Ba2LaPO6 (Fm-3m)

This crystal was modelled from Ba2LaSbO6 (P21/c) by replacing Sb by P.

How was it computed?
The geometry is from PBEsol (VASP, 520 eV cutoff) under symmetry constraints. Single-point runs followed with the hybrid HSE06 (VASP) and r2SCAN (VASP). Values from the machine-learned potential SevenNet-0 follow a separate relaxation.

Computing times, on virtual CPUs of a shared server
Method | k-points | One run
PBEsol (VASP) | 5×5×5 | 2 min on 1 CPU
r2SCAN (VASP) | 5×5×5 | 3.7 min on 2 CPUs
HSE06 (VASP) | 3×3×3 | 3.9 min on 6 CPUs
SevenNet-0 | n/a | under 1 s on 1 CPU
One run is the wall time to compute the 10-atom cell from scratch, at fixed geometry with those k-points, plus any analysis of its bands, orbitals and charges, which differs between methods.

The formation energy's elemental references include orthorhombic P.

Where are the atoms?
The crystal is cubic (Fm-3m). Its primitive cell in extended XYZ format, in Å:
10
Lattice="-2.8924 2.8959 4.0984 -2.8924 -2.8959 4.0984 5.7922 0 -0.0057" pbc="T T T"
O -2.891 0 5.845
O 1.665 -1.235 4.094
O -1.657 -1.235 4.097
O -1.657 1.235 4.097
O 1.665 1.235 4.094
O 2.898 0 2.346
P -2.892 0 4.098
Ba 0.005 0 6.143
Ba 0.002 0 2.048
La 2.896 0 -0.003

La has 6 O at 2.35 Å; P has 6 O at 1.75 Å.

What does the calculation predict?
Property | Method and value
Band gap (eV) | PBEsol gives 4.13, HSE06 gives 5.77, r2SCAN gives 4.75
Formation energy (eV/atom) | PBEsol gives −2.861
Volume per atom (Å³) | PBEsol gives 13.74, SevenNet-0 gives 14.36
Bulk modulus (GPa) | SevenNet-0 gives 141
Harmonic-mean electron mass (m_e) | PBEsol gives 0.524
Highest TO phonon at Γ (cm⁻¹) | PBEsol gives 754, SevenNet-0 gives 738

In PBEsol the gap is direct; the valence edge is mainly O p; the conduction edge is mainly Ba d.

What is known of its stability?
At 0 K, PBEsol finds no imaginary vibration at the zone centre.